Hf3In (Pm-3n)

Hf3In was modelled from Ta3In (Pm-3n) by replacing Ta by Hf.

Method
r2SCAN: meta-GGA DFT (VASP), gave the structure
HSE06: hybrid DFT (VASP), relaxed for itself

Computing times, on virtual CPUs of a shared Intel Xeon server
Method | k-points | One run
r2SCAN (VASP) | 8×8×8 | 4.1 min on 1 CPU
LAK (VASP) | 8×8×8 | 3.8 min on 2 CPUs
MS-PBEl (VASP) | 8×8×8 | 2 min on 2 CPUs
HSE06 (VASP) | 6×6×6 | 15 min on 16 CPUs
One run is the wall time to compute the 8-atom cell from scratch, at fixed geometry with those k-points, plus any analysis of its bands, orbitals and charges, which differs between methods. HSE06 (VASP) takes its exact exchange from every second k-point along each axis.

The thermal expansion is from quasi-harmonic theory to first order, for the perfect crystal. Against 74 measured crystals, r2SCAN's mean coefficient was typically 10% off, and one time in ten 30% or more. PBEsol's was no worse, at 9% and 21%. The phonons were computed in supercells, with k-meshes of their own and a smearing of 0.3 eV. The learned potential's expansion is only a rough guide: typically 10% off PBEsol's, and at times a third or more. A metal's electrons add a small part, which the learned potential leaves out. The heat capacity is that of harmonic phonons and any free electrons at the static lattice, with the work of expansion. Against 65 measured crystals, the heat capacity in r2SCAN or PBEsol was typically 1.5% off, and one time in ten 5% or more. HSE06 tends to make a metal's bands too wide and its moments too large, so a GGA is often nearer to measurement.

Structure
The crystal is cubic (Pm-3n). Its primitive cell in JSON:
{"lattice_angstrom": [[5.5676, 0.0, 0.0], [0.0, 5.5676, 0.0], [0.0, 0.0, 5.5676]], "species": ["In", "In", "Hf", "Hf", "Hf", "Hf", "Hf", "Hf"], "fractional": [[0.0, 0.0, 0.0], [0.5, 0.5, 0.5], [0.25, 0.0, 0.5], [0.75, 0.0, 0.5], [0.5, 0.75, 0.0], [0.5, 0.25, 0.0], [0.0, 0.5, 0.75], [0.0, 0.5, 0.25]]}

Properties
Property | r2SCAN | HSE06
Formation energy (eV/atom) | −0.143 | −0.108
Volume per atom (Å³) | 21.57 | 21.62
Mean linear thermal expansion coefficient at 300 K (10⁻⁶/K) | 9.03 | n/a
Heat capacity at constant pressure at 300 K (J/(K·mol of atoms)) | 25.2 | n/a

It has no band gap in r2SCAN, and the states at the Fermi level are mainly Hf d. It has none in HSE06 either.

Stability
At 0 K, r2SCAN finds no imaginary vibration at the zone centre.